Relaxed structures from a DFT study of H on Te's site in Te (P3121)

They can include metastable forms and reference structures, such as a clean host or a free molecule. Learned potentials proposed many of the starting structures, and made any amorphous part.

A periodic cell (HTe53, charge +1), relaxed in r2SCAN+rVV10:
54
Lattice="-13.4167 0 0 -6.7084 -11.6192 0 -6.7084 3.8731 11.8911" pbc="T T T"
Te -13.975 -8.816 0.011
Te -11.755 -4.947 0.016
Te -16.224 -5.011 0.113
Te -9.574 -0.997 0.054
Te -16.633 -7.664 1.989
Te -12.171 -7.736 1.984
Te -7.734 -7.748 1.968
Te -14.439 -3.869 2.014
Te -9.938 -3.88 1.981
Te -5.538 -3.838 1.97
Te -7.726 0.029 1.994
Te -3.308 -0.006 1.958
H -12.816 0.158 3.014
Te -18.448 -6.65 3.931
Te -13.948 -6.709 3.936
Te -9.478 -6.701 3.93
Te -11.675 -2.893 3.949
Te -7.274 -2.799 3.934
Te -9.452 1.061 3.942
Te -5.014 1.067 3.926
Te -16.227 -2.834 3.959
Te -13.958 0.978 3.978
Te -18.506 -8.798 5.907
Te -13.982 -8.822 5.923
Te -20.717 -4.924 5.947
Te -14.059 -1.094 5.901
Te -9.495 -1.011 5.945
Te -22.963 -8.792 5.968
Te -16.259 -4.956 5.96
Te -11.756 -4.936 5.955
Te -18.488 -1.042 5.96
Te -12.173 -7.764 7.875
Te -16.727 -7.719 7.884
Te -18.923 -3.852 7.922
Te -14.484 -3.843 7.928
Te -9.934 -3.84 7.926
Te -16.651 0.02 7.946
Te -7.646 0.014 7.866
Te -12.294 0.052 7.94
Te -21.174 -7.737 7.955
Te -14.054 -6.829 9.804
Te -9.55 1.024 9.843
Te -22.921 -6.695 9.919
Te -18.471 -6.675 9.86
Te -20.673 -2.837 9.885
Te -16.223 -2.816 9.886
Te -11.709 -2.762 9.87
Te -18.422 1.021 9.876
Te -14.041 1.09 9.901
Te -7.687 2.546 11.437
Te -16.245 -4.932 11.887
Te -25.104 -4.799 11.875
Te -14.02 -1.043 11.878
Te -11.822 2.831 11.87

A periodic cell (HTe53, charge -1), relaxed in r2SCAN+rVV10 with forces of up to 0.10 eV/Å left:
54
Lattice="-13.4167 0 0 -6.7084 -11.6192 0 -6.7084 3.8731 11.8911" pbc="T T T"
Te -11.799 -4.888 0.006
Te -9.526 -1.03 0.015
Te -13.891 -0.977 0.089
Te -16.7 -7.719 1.949
Te -14.43 -3.768 1.948
Te -3.061 -0.041 1.857
Te -7.725 -7.751 1.951
Te -12.202 -7.735 1.969
Te -9.985 -3.861 1.983
Te -5.496 -3.835 1.967
Te -7.678 0.006 1.964
H -12.749 0.118 3.052
Te -18.454 -6.709 3.91
Te -13.962 -6.702 3.921
Te -9.482 -6.741 3.918
Te -16.218 -2.772 3.894
Te -7.265 -2.825 3.929
Te -9.444 1.016 3.892
Te -4.938 1.021 3.866
Te -11.731 -2.917 3.958
Te -13.899 0.955 3.976
Te -18.46 -8.8 5.931
Te -14.023 -8.805 5.922
Te -9.573 -8.839 5.937
Te -20.726 -4.929 5.942
Te -16.27 -4.882 5.908
Te -9.537 -1.051 5.91
Te -5.062 -1.003 5.931
Te -11.797 -4.983 5.959
Te -14.023 -1.041 5.995
Te -21.182 -7.771 7.92
Te -16.647 -7.711 7.9
Te -12.262 -7.745 7.923
Te -9.998 -3.862 7.926
Te -18.944 -3.84 7.913
Te -14.523 -3.819 7.905
Te -7.782 0.039 7.894
Te -12.208 0.039 7.985
Te -16.772 0.088 7.964
Te -18.416 -6.694 9.845
Te -9.573 1.061 9.844
Te -22.915 -6.729 9.89
Te -20.704 -2.812 9.865
Te -16.248 -2.779 9.863
Te -11.778 -2.809 9.865
Te -18.572 1.146 9.948
Te -14.03 1.092 9.905
Te -13.988 -6.74 9.95
Te -11.78 -4.883 11.839
Te -9.543 -0.992 11.848
Te -20.708 -4.921 11.881
Te -16.234 -4.918 11.871
Te -14.007 -1.015 11.878
Te -11.694 2.836 11.853

A periodic cell (HTe53, net moment 1 μB), relaxed in r2SCAN+rVV10:
54
Lattice="-13.4167 0 0 -6.7084 -11.6192 0 -6.7084 3.8731 11.8911" pbc="T T T"
Te -13.985 -8.812 0.003
Te -16.27 -4.947 0.002
Te -11.78 -4.918 0.004
Te -9.561 -1.022 0.035
Te -3.216 -0.01 1.929
Te -7.733 -7.752 1.956
Te -16.669 -7.705 1.97
Te -12.185 -7.738 1.976
Te -9.972 -3.875 1.976
Te -14.477 -3.837 1.956
Te -5.518 -3.849 1.974
Te -7.721 0.011 1.982
H -12.787 0.134 3.024
Te -18.453 -6.696 3.921
Te -13.959 -6.719 3.928
Te -9.482 -6.723 3.921
Te -11.712 -2.911 3.943
Te -16.237 -2.811 3.918
Te -7.274 -2.818 3.933
Te -9.456 1.035 3.926
Te -4.98 1.035 3.907
Te -13.928 0.965 3.967
Te -18.475 -8.809 5.927
Te -14.002 -8.82 5.925
Te -11.786 -4.964 5.946
Te -20.722 -4.93 5.944
Te -16.278 -4.923 5.925
Te -14.027 -1.07 5.945
Te -9.531 -1.042 5.93
Te -22.962 -8.816 5.954
Te -18.474 -1.035 5.952
Te -21.172 -7.761 7.943
Te -12.213 -7.752 7.891
Te -16.683 -7.729 7.907
Te -18.936 -3.854 7.92
Te -9.976 -3.866 7.921
Te -14.517 -3.831 7.904
Te -7.756 0.023 7.906
Te -16.701 0.048 7.951
Te -12.232 0.026 7.962
Te -14.009 -6.772 9.874
Te -22.918 -6.718 9.906
Te -18.446 -6.693 9.86
Te -20.694 -2.836 9.877
Te -16.242 -2.795 9.869
Te -11.758 -2.81 9.861
Te -9.569 1.037 9.863
Te -18.489 1.086 9.902
Te -14.022 1.071 9.898
Te -7.367 2.766 11.744
Te -16.245 -4.922 11.877
Te -11.726 -4.855 11.863
Te -14.012 -1.04 11.879
Te -11.763 2.822 11.868

A periodic cell (HTe53, charge +1), relaxed in r2SCAN+rVV10 with forces of up to 0.13 eV/Å left:
54
Lattice="-13.4167 0 0 -6.7084 -11.6192 0 -6.7084 3.8731 11.8911" pbc="T T T"
Te -14.019 -8.834 0.044
Te -18.396 -8.747 0.042
Te -11.789 -4.979 0.041
Te -16.231 -4.927 0.034
Te -7.312 -4.923 0.035
Te -9.513 -1.073 0.049
Te -5.058 -1.075 0.037
H -12.636 -0.413 0.851
Te -12.229 -7.765 2.013
Te -7.729 -7.751 1.975
Te -16.649 -7.712 2.035
Te -9.959 -3.939 2.021
Te -5.508 -3.863 2.011
Te -14.44 -3.85 2.025
Te -7.741 -0.009 2.019
Te -3.321 0.023 2.04
Te -9.485 -6.644 3.862
Te -9.521 0.99 3.945
Te -18.449 -6.676 3.955
Te -13.966 -6.724 3.978
Te -11.695 -2.947 4
Te -16.234 -2.821 3.96
Te -7.265 -2.825 3.971
Te -5.105 1.017 3.982
Te -14.323 1.256 4.378
Te -22.945 -8.833 5.958
Te -18.463 -8.766 6.003
Te -14.045 -8.844 5.966
Te -11.764 -4.989 5.992
Te -20.716 -4.931 5.982
Te -16.256 -4.933 5.96
Te -18.504 -1.101 5.992
Te -9.536 -1.082 5.965
Te -14.094 -0.957 6.052
Te -12.213 -7.82 7.907
Te -16.674 -7.732 7.941
Te -14.489 -3.873 7.942
Te -7.778 0.006 7.937
Te -21.08 -7.754 8.017
Te -18.936 -3.873 7.964
Te -9.953 -3.882 7.983
Te -16.702 -0.03 7.969
Te -12.227 0.019 8.02
Te -22.909 -6.764 9.932
Te -18.471 -6.713 9.899
Te -13.942 -6.719 9.942
Te -20.7 -2.839 9.914
Te -16.229 -2.819 9.89
Te -11.744 -2.839 9.914
Te -18.458 1.015 9.939
Te -9.575 1.011 9.885
Te -14.021 1.066 9.95
Te -20.629 2.795 11.844
Te -16.225 -4.952 11.882

A periodic cell (HTe53, net moment 1 μB), relaxed in r2SCAN+rVV10:
54
Lattice="-13.4167 0 0 -6.7084 -11.6192 0 -6.7084 3.8731 11.8911" pbc="T T T"
Te -14.008 -8.798 0.03
Te -9.539 -8.817 0.014
Te -18.444 -8.718 0.018
Te -16.232 -4.894 0.019
Te -11.768 -4.918 0.029
Te -7.305 -4.907 0.027
Te -5.02 -1.049 0.032
Te -9.513 -1.031 0.053
H -12.772 -0.26 0.895
Te -7.749 -7.759 2.006
Te -16.681 -7.717 2.014
Te -12.209 -7.733 2
Te -9.959 -3.876 2.013
Te -5.504 -3.853 2.007
Te -14.445 -3.832 2.012
Te -7.716 0.022 2.009
Te -3.21 0.037 2.037
Te -9.507 -6.691 3.938
Te -9.499 1.013 3.935
Te -18.477 -6.715 3.95
Te -13.967 -6.708 3.961
Te -11.707 -2.89 3.977
Te -16.233 -2.824 3.951
Te -7.266 -2.816 3.964
Te -5.022 1.043 3.962
Te -13.997 1.073 4.058
Te -18.555 -8.852 5.939
Te -14.019 -8.813 5.945
Te -14.045 -0.973 5.95
Te -22.975 -8.808 5.96
Te -20.73 -4.922 5.974
Te -16.284 -4.947 5.962
Te -11.783 -4.945 5.971
Te -18.467 -1.056 5.975
Te -9.53 -1.05 5.957
Te -16.739 -7.754 7.909
Te -12.189 -7.748 7.888
Te -14.519 -3.877 7.94
Te -16.666 0.02 7.944
Te -7.763 0.03 7.927
Te -21.172 -7.746 7.963
Te -18.946 -3.855 7.951
Te -9.976 -3.852 7.962
Te -12.264 0.038 7.974
Te -22.923 -6.716 9.935
Te -18.457 -6.72 9.889
Te -13.971 -6.692 9.878
Te -20.701 -2.818 9.904
Te -16.24 -2.829 9.902
Te -11.758 -2.796 9.896
Te -9.573 1.037 9.863
Te -18.432 1.063 9.917
Te -14.02 1.08 9.935
Te -20.673 2.856 11.846

A periodic cell (HTe53, net moment 1 μB), relaxed in r2SCAN+rVV10:
54
Lattice="-13.4167 0 0 -6.7084 -11.6192 0 -6.7084 3.8731 11.8911" pbc="T T T"
Te -9.544 -8.815 0.032
Te -18.457 -8.716 0.03
Te -16.225 -4.897 0.047
Te -7.308 -4.911 0.05
Te -14.014 -8.818 0.06
Te -11.77 -4.932 0.061
Te -5.024 -1.057 0.056
Te -9.521 -1.036 0.086
H -12.935 -0.041 0.983
Te -12.216 -7.75 2.029
Te -7.751 -7.764 2.03
Te -16.693 -7.728 2.03
Te -9.96 -3.887 2.041
Te -5.502 -3.862 2.026
Te -14.449 -3.844 2.042
Te -7.711 0.01 2.039
Te -3.213 0.029 2.057
Te -18.481 -6.722 3.97
Te -13.976 -6.73 3.99
Te -9.513 -6.699 3.963
Te -11.701 -2.901 4.006
Te -16.237 -2.829 3.971
Te -7.26 -2.83 3.988
Te -9.493 1.006 3.969
Te -5.026 1.03 3.989
Te -14.01 1.081 4.087
Te -18.567 -8.854 5.968
Te -22.987 -8.815 5.984
Te -14.025 -8.825 5.98
Te -16.292 -4.952 5.982
Te -11.796 -4.957 5.996
Te -20.729 -4.937 6.001
Te -18.472 -1.066 6.004
Te -9.521 -1.059 5.989
Te -14.05 -0.971 5.974
Te -16.742 -7.761 7.934
Te -12.201 -7.741 7.919
Te -21.181 -7.756 7.99
Te -18.949 -3.867 7.978
Te -14.528 -3.868 7.958
Te -9.986 -3.863 7.985
Te -16.676 0.018 7.977
Te -12.267 0.04 8
Te -7.752 0.023 7.959
Te -18.463 -6.728 9.912
Te -13.997 -6.649 9.886
Te -20.704 -2.833 9.933
Te -16.249 -2.824 9.925
Te -11.759 -2.788 9.914
Te -9.553 1.034 9.899
Te -22.927 -6.726 9.966
Te -18.434 1.052 9.952
Te -14.023 1.081 9.963
Te -7.278 2.938 11.887

A periodic cell (HTe53, charge -1), relaxed in r2SCAN+rVV10 with forces of up to 0.16 eV/Å left:
54
Lattice="-13.4167 0 0 -6.7084 -11.6192 0 -6.7084 3.8731 11.8911" pbc="T T T"
Te -14.008 -8.806 0.004
Te -11.809 -4.894 0.024
Te -7.312 -4.905 0.004
Te -9.54 -1.045 0.033
Te -13.896 -0.997 0.097
Te -3.085 -0.055 1.881
Te -16.706 -7.757 1.971
Te -7.741 -7.758 1.956
Te -12.213 -7.747 1.984
Te -10 -3.865 1.998
Te -5.511 -3.853 1.985
Te -14.439 -3.789 1.969
Te -7.706 -0.008 1.98
H -12.838 0.016 3
Te -9.489 -6.752 3.933
Te -18.462 -6.732 3.922
Te -13.973 -6.715 3.934
Te -16.232 -2.795 3.911
Te -7.276 -2.835 3.947
Te -9.477 0.996 3.907
Te -4.95 1.01 3.88
Te -11.745 -2.917 3.969
Te -13.915 0.906 3.978
Te -18.467 -8.821 5.942
Te -14.035 -8.815 5.931
Te -16.285 -4.906 5.923
Te -9.56 -1.07 5.923
Te -5.069 -1.012 5.95
Te -22.979 -8.849 5.957
Te -11.806 -4.986 5.972
Te -20.735 -4.942 5.959
Te -14.032 -1.075 6.005
Te -21.182 -7.786 7.945
Te -12.271 -7.763 7.93
Te -16.661 -7.731 7.915
Te -18.955 -3.853 7.928
Te -10.011 -3.882 7.948
Te -14.539 -3.841 7.92
Te -7.797 0.027 7.9
Te -12.229 0.011 7.999
Te -16.782 0.077 7.984
Te -22.93 -6.744 9.91
Te -18.427 -6.714 9.864
Te -20.713 -2.82 9.879
Te -16.258 -2.791 9.878
Te -11.788 -2.844 9.892
Te -9.573 1.043 9.863
Te -14.04 1.068 9.92
Te -13.994 -6.761 9.963
Te -18.591 1.141 9.968
Te -16.248 -4.933 11.887
Te -11.784 -4.923 11.863
Te -9.549 -1.012 11.87
Te -11.712 2.817 11.874

A periodic cell (HTe53, charge -1), relaxed in r2SCAN+rVV10:
54
Lattice="-13.4167 0 0 -6.7084 -11.6192 0 -6.7084 3.8731 11.8911" pbc="T T T"
Te -13.99 -8.797 0.027
Te -9.532 -8.823 0.026
Te -16.226 -4.869 0
Te -11.751 -4.907 0.033
Te -7.292 -4.915 0.017
Te -4.984 -1.03 0.037
Te -9.528 -0.994 0.084
H -13.104 -0.014 1.075
Te -7.709 -7.785 2.009
Te -16.7 -7.726 1.991
Te -12.183 -7.734 2.001
Te -9.965 -3.852 2.02
Te -14.448 -3.819 2.003
Te -5.498 -3.848 1.995
Te -7.682 0.032 2.019
Te -3.097 0.055 2.055
Te -13.785 0.963 3.837
Te -18.497 -6.745 3.936
Te -16.23 -2.819 3.941
Te -9.466 1.029 3.943
Te -9.475 -6.751 3.968
Te -13.955 -6.725 3.956
Te -11.725 -2.854 3.971
Te -7.26 -2.832 3.957
Te -4.953 1.042 3.962
Te -18.662 -8.928 5.858
Te -14.003 -8.821 5.944
Te -14.028 -0.976 5.872
Te -22.971 -8.833 5.984
Te -16.295 -4.962 5.956
Te -20.721 -4.944 5.973
Te -11.791 -4.941 5.953
Te -18.448 -1.042 5.974
Te -9.52 -1.034 5.954
Te -16.796 -7.788 7.87
Te -12.192 -7.721 7.898
Te -18.94 -3.859 7.947
Te -14.534 -3.865 7.919
Te -9.99 -3.847 7.94
Te -12.297 0.046 7.932
Te -7.755 0.041 7.929
Te -21.198 -7.755 7.971
Te -16.652 0.032 7.951
Te -14 -6.66 9.842
Te -22.924 -6.695 9.947
Te -18.436 -6.738 9.885
Te -20.692 -2.822 9.899
Te -16.236 -2.839 9.904
Te -11.763 -2.776 9.868
Te -18.414 1.063 9.917
Te -14.022 1.081 9.923
Te -9.565 1.065 9.851
Te -11.764 -4.827 11.884
Te -7.301 2.933 11.86

A periodic cell (HTe53, charge -1), relaxed in r2SCAN+rVV10:
54
Lattice="-13.4167 0 0 -6.7084 -11.6192 0 -6.7084 3.8731 11.8911" pbc="T T T"
Te -13.977 -8.802 0.041
Te -9.512 -8.823 0.039
Te -5.045 -8.696 0.004
Te -16.212 -4.87 0.015
Te -11.742 -4.916 0.044
Te -7.279 -4.913 0.03
Te -9.51 -0.994 0.1
Te -4.956 -1.025 0.056
H -13.026 -0.037 1.042
Te -7.696 -7.783 2.026
Te -16.687 -7.726 2.003
Te -12.171 -7.739 2.014
Te -9.956 -3.858 2.03
Te -5.485 -3.85 2.01
Te -14.431 -3.822 2.014
Te -7.664 0.028 2.033
Te -3.058 0.061 2.075
Te -13.772 0.964 3.842
Te -9.466 -6.753 3.985
Te -18.48 -6.74 3.951
Te -13.944 -6.734 3.972
Te -11.714 -2.861 3.986
Te -16.214 -2.82 3.951
Te -7.247 -2.833 3.972
Te -9.448 1.025 3.957
Te -4.926 1.039 3.976
Te -18.652 -8.918 5.877
Te -14.016 -0.974 5.879
Te -22.954 -8.836 6.003
Te -13.99 -8.836 5.957
Te -16.281 -4.957 5.968
Te -20.708 -4.945 5.987
Te -11.783 -4.948 5.97
Te -18.429 -1.046 5.987
Te -9.511 -1.038 5.967
Te -16.779 -7.788 7.883
Te -12.176 -7.729 7.907
Te -14.519 -3.865 7.934
Te -7.743 0.035 7.945
Te -12.291 0.051 7.943
Te -21.183 -7.753 7.99
Te -18.926 -3.859 7.961
Te -9.981 -3.849 7.955
Te -16.636 0.027 7.965
Te -13.982 -6.663 9.849
Te -18.418 -6.738 9.902
Te -20.681 -2.826 9.914
Te -16.223 -2.838 9.916
Te -11.753 -2.771 9.88
Te -18.4 1.058 9.93
Te -14.014 1.086 9.938
Te -9.557 1.064 9.865
Te -22.911 -6.696 9.963
Te -7.277 2.928 11.859

A periodic cell (HTe116, charge +1), relaxed in r2SCAN+rVV10:
117
Lattice="11.1806 11.6192 5.9455 -11.1806 11.6192 -5.9455 -6.7084 11.6192 11.8911" pbc="T T T"
H -10.614 11.456 -4.967
Te -5.057 8.781 -1.981
Te -7.386 12.615 -2.04
Te -5.061 16.544 -1.97
Te -9.532 16.567 -1.973
Te -5.072 6.694 -0.003
Te -0.596 6.729 -0.009
Te -7.312 10.591 -0.024
Te -2.818 10.588 -0.003
Te -9.512 14.499 0.024
Te -5.085 14.451 -0.005
Te -0.598 14.472 -0.006
Te -7.304 18.34 0.003
Te -2.803 18.332 -0.007
Te -11.764 18.355 0
Te -0.543 22.259 0
Te -1.049 3.895 1.952
Te 3.45 3.91 1.996
Te -3.278 7.718 1.996
Te 1.197 7.748 1.976
Te -5.524 11.611 1.96
Te -1.041 11.624 1.978
Te 3.423 11.613 1.984
Te -12.146 15.507 2.007
Te -7.701 15.502 1.972
Te -3.299 15.473 1.976
Te 1.194 15.483 1.983
Te 3.481 19.321 1.975
Te -14.455 19.364 1.993
Te -10.003 19.373 2
Te -5.511 19.352 1.98
Te -1.025 19.357 1.996
Te -3.301 23.251 2
Te -2.835 5.029 3.85
Te -9.543 16.526 3.949
Te 1.707 20.341 3.944
Te -5.076 8.792 3.974
Te -0.592 8.799 3.955
Te 3.876 8.791 3.959
Te -7.295 12.655 3.954
Te -2.834 12.655 3.966
Te 1.633 12.654 3.964
Te 6.113 12.652 3.965
Te -5.07 16.529 3.97
Te -0.604 16.516 3.963
Te 3.891 16.502 3.956
Te -11.792 20.424 3.978
Te -7.291 20.394 3.966
Te -2.827 20.407 3.959
Te -5.116 24.275 3.956
Te -0.929 24.507 4.388
Te -7.287 10.575 5.949
Te 1.635 10.572 5.946
Te 3.871 14.431 5.943
Te -9.532 14.452 5.949
Te 8.35 14.458 5.932
Te -11.769 18.329 5.944
Te -7.297 18.324 5.941
Te -2.812 18.337 5.936
Te 1.649 18.312 5.941
Te -7.327 26.073 5.933
Te -2.831 26.093 5.904
Te -2.812 10.582 5.953
Te 6.133 10.578 5.951
Te -5.06 14.457 5.954
Te -0.604 14.454 5.954
Te -14.036 22.216 5.985
Te -9.535 22.191 5.953
Te -5.08 22.206 5.952
Te -0.671 22.292 6.067
Te -5.494 11.609 7.923
Te -1.037 11.616 7.941
Te 3.428 11.595 7.923
Te -7.744 15.48 7.925
Te -3.277 15.489 7.934
Te 1.192 15.507 7.922
Te 5.648 15.48 7.914
Te -5.511 19.336 7.937
Te -9.983 19.358 7.928
Te -1.031 19.372 7.921
Te 3.431 19.356 7.931
Te -12.243 23.234 7.933
Te -7.764 23.244 7.929
Te -3.312 23.245 7.949
Te -9.991 27.102 7.936
Te -5.541 27.091 7.903
Te 1.204 23.261 7.99
Te -2.824 12.639 9.933
Te 1.654 12.636 9.916
Te -7.277 12.682 9.893
Te -9.541 16.527 9.899
Te -5.073 16.525 9.915
Te -0.599 16.535 9.91
Te 3.87 16.535 9.9
Te -7.305 20.414 9.899
Te -2.828 20.411 9.9
Te 1.647 20.389 9.917
Te -9.55 24.283 9.901
Te -5.109 24.3 9.933
Te -2.816 28.122 9.9
Te -7.3 28.18 9.939
Te -5.057 32.024 9.911
Te -0.599 24.287 9.952
Te -5.026 14.498 11.918
Te -0.594 14.458 11.898
Te -2.815 18.342 11.896
Te 1.646 18.311 11.897
Te 6.123 18.341 11.9
Te -5.072 22.207 11.895
Te -0.593 22.194 11.91
Te -2.828 26.063 11.896
Te -5.033 29.934 11.886
Te -1.039 19.364 13.872
Te 3.422 19.355 13.875
Te 1.194 23.227 13.879
Te -1.028 27.09 13.871
Te 1.615 20.392 15.826

A periodic cell (HTe116, net moment 1 μB), relaxed in r2SCAN+rVV10:
117
Lattice="11.1806 11.6192 5.9455 -11.1806 11.6192 -5.9455 -6.7084 11.6192 11.8911" pbc="T T T"
Te -5.064 8.796 -1.989
Te -7.321 12.641 -2.032
Te -9.542 16.532 -1.978
Te -5.065 16.528 -1.985
Te -0.545 22.183 -0.073
Te -5.055 6.721 -0.002
Te -0.595 6.71 0.01
Te -7.293 10.604 -0.028
Te -2.821 10.582 -0.001
Te -9.529 14.442 -0.009
Te -5.085 14.438 -0.02
Te -0.599 14.451 0.001
Te -11.774 18.331 0.01
Te -7.315 18.328 0.003
Te -2.842 18.301 0.017
Te -3.205 23.198 1.927
Te -1.048 3.876 1.975
Te 3.447 3.9 1.984
Te 1.199 7.744 1.985
Te -3.278 7.753 1.98
Te -5.517 11.623 1.964
Te -1.039 11.612 1.983
Te 3.429 11.612 1.975
Te -12.25 15.491 1.974
Te -7.757 15.488 1.975
Te -3.297 15.475 1.963
Te 1.192 15.483 1.975
Te -5.519 19.35 1.983
Te 3.444 19.339 1.968
Te -14.493 19.384 2
Te -10.013 19.378 1.998
Te -1.041 19.362 1.963
H 0.601 23.313 3.02
Te 3.893 16.524 3.948
Te -2.823 20.411 3.948
Te 1.674 20.368 3.941
Te -5.004 24.254 3.927
Te -2.828 4.91 3.961
Te -5.066 8.79 3.959
Te -0.591 8.777 3.966
Te 3.871 8.782 3.966
Te -7.298 12.658 3.953
Te -2.824 12.651 3.966
Te 1.646 12.652 3.96
Te 6.122 12.654 3.961
Te -9.543 16.537 3.952
Te -5.06 16.528 3.958
Te -0.593 16.53 3.952
Te -11.807 20.422 3.977
Te -7.293 20.391 3.971
Te -0.52 24.173 3.962
Te -7.299 10.572 5.937
Te 6.125 10.58 5.943
Te -9.536 14.462 5.94
Te -5.062 14.46 5.945
Te -0.588 14.473 5.945
Te 3.889 14.459 5.94
Te 8.358 14.461 5.943
Te -11.771 18.332 5.942
Te -7.304 18.31 5.941
Te -2.835 18.339 5.93
Te 1.644 18.334 5.937
Te -9.528 22.196 5.948
Te -5.045 22.215 5.929
Te -7.294 26.074 5.941
Te -2.865 26.089 5.949
Te -2.813 10.573 5.954
Te 1.645 10.584 5.951
Te -14.08 22.243 6.002
Te -0.581 22.163 5.978
Te -5.501 11.588 7.901
Te -1.051 11.617 7.949
Te 3.447 11.61 7.925
Te -7.764 15.484 7.92
Te -3.288 15.488 7.933
Te 1.2 15.523 7.919
Te 5.677 15.486 7.922
Te -5.521 19.336 7.933
Te -9.988 19.364 7.923
Te -1.05 19.381 7.92
Te 3.432 19.365 7.92
Te -12.229 23.239 7.914
Te -7.74 23.231 7.926
Te -3.284 23.248 7.927
Te 1.203 23.228 7.936
Te -9.982 27.115 7.92
Te -5.524 27.113 7.931
Te -7.303 12.582 9.905
Te -2.844 12.649 9.935
Te 1.667 12.639 9.91
Te -9.54 16.533 9.903
Te -5.082 16.511 9.915
Te -0.589 16.548 9.912
Te 3.891 16.525 9.906
Te -7.3 20.393 9.916
Te -2.831 20.414 9.911
Te 1.65 20.402 9.908
Te -9.529 24.272 9.902
Te -5.069 24.285 9.903
Te -0.587 24.278 9.906
Te -7.314 28.146 9.905
Te -2.834 28.169 9.898
Te -5.127 32.073 9.939
Te -5.033 14.475 11.908
Te -0.584 14.462 11.89
Te -2.813 18.346 11.895
Te 1.636 18.326 11.886
Te 6.112 18.343 11.902
Te -5.065 22.205 11.887
Te -0.579 22.205 11.887
Te -2.822 26.082 11.882
Te -5.079 29.957 11.889
Te -1.022 19.372 13.892
Te 3.413 19.357 13.889
Te 1.214 23.237 13.885
Te -1.033 27.096 13.866
Te 1.613 20.393 15.874

A periodic cell (HTe116, charge +1), relaxed in r2SCAN+rVV10 with forces of up to 0.12 eV/Å left:
117
Lattice="11.1806 11.6192 5.9455 -11.1806 11.6192 -5.9455 -6.7084 11.6192 11.8911" pbc="T T T"
H -10.61 11.516 -4.971
Te -5.059 8.766 -1.973
Te -7.399 12.611 -2.046
Te -5.069 16.535 -1.972
Te -9.536 16.55 -1.967
Te -5.075 6.693 -0.004
Te -0.594 6.73 -0.003
Te -7.326 10.597 -0.032
Te -2.814 10.603 -0.009
Te -9.51 14.503 0.027
Te -5.093 14.454 -0.013
Te -0.6 14.484 -0.009
Te -7.296 18.347 0.005
Te -2.803 18.327 -0.009
Te -11.763 18.359 0
Te -0.535 22.282 0.003
Te -1.054 3.901 1.955
Te 3.435 3.903 1.999
Te -3.286 7.722 1.996
Te 1.195 7.75 1.983
Te -5.535 11.606 1.954
Te -1.041 11.627 1.981
Te 3.423 11.614 1.987
Te -12.134 15.516 2.01
Te -7.7 15.502 1.975
Te -3.302 15.474 1.967
Te 1.194 15.493 1.98
Te 3.479 19.334 1.972
Te -14.45 19.359 1.992
Te -10.001 19.373 2.002
Te -5.505 19.354 1.984
Te -1.026 19.356 1.988
Te -3.295 23.263 2.005
Te -2.833 5.029 3.852
Te 1.703 20.367 3.935
Te -5.078 8.768 3.984
Te -0.591 8.787 3.961
Te 3.886 8.781 3.969
Te -7.292 12.639 3.958
Te -2.83 12.643 3.968
Te 1.635 12.638 3.968
Te 6.12 12.633 3.973
Te -9.536 16.507 3.96
Te -5.06 16.518 3.972
Te -0.6 16.512 3.961
Te 3.893 16.499 3.957
Te -11.792 20.413 3.978
Te -7.283 20.385 3.971
Te -2.819 20.387 3.961
Te -5.112 24.258 3.965
Te -0.912 24.513 4.371
Te -7.29 10.582 5.943
Te 1.64 10.575 5.945
Te -9.536 14.448 5.947
Te 3.864 14.442 5.939
Te -0.605 14.471 5.943
Te 8.345 14.464 5.931
Te -11.771 18.337 5.942
Te -7.293 18.327 5.943
Te -2.807 18.335 5.931
Te 1.645 18.345 5.933
Te -9.539 22.202 5.945
Te -7.328 26.08 5.93
Te -2.809 26.112 5.904
Te -2.818 10.59 5.952
Te 6.142 10.578 5.957
Te -5.061 14.462 5.952
Te -14.041 22.218 5.981
Te -5.075 22.208 5.959
Te -0.664 22.307 6.046
Te -5.498 11.618 7.92
Te -1.042 11.623 7.939
Te 3.427 11.606 7.925
Te -7.747 15.481 7.926
Te -3.289 15.496 7.938
Te 1.19 15.517 7.915
Te 5.642 15.482 7.914
Te -5.506 19.329 7.939
Te -9.987 19.365 7.931
Te -1.026 19.377 7.92
Te 3.427 19.364 7.927
Te -12.257 23.243 7.929
Te -7.765 23.246 7.925
Te -10.005 27.108 7.932
Te -5.546 27.098 7.906
Te -3.311 23.248 7.953
Te 1.204 23.261 7.985
Te -2.827 12.629 9.932
Te 1.649 12.64 9.911
Te -7.278 12.677 9.889
Te -9.537 16.516 9.903
Te -5.08 16.517 9.923
Te -0.597 16.516 9.913
Te 3.868 16.525 9.9
Te -7.298 20.398 9.905
Te -2.823 20.393 9.906
Te 1.651 20.379 9.918
Te -9.544 24.273 9.906
Te -5.105 24.286 9.939
Te -2.811 28.11 9.908
Te -7.306 28.175 9.942
Te -5.046 32.009 9.911
Te -0.593 24.265 9.953
Te -5.039 14.487 11.92
Te -0.601 14.458 11.89
Te -2.825 18.34 11.897
Te 1.641 18.316 11.891
Te 6.128 18.331 11.896
Te -5.071 22.211 11.896
Te -0.596 22.19 11.91
Te -2.822 26.069 11.897
Te -5.029 29.94 11.883
Te -1.044 19.364 13.871
Te 3.414 19.355 13.872
Te 1.19 23.228 13.877
Te -1.026 27.095 13.874
Te 1.626 20.377 15.838
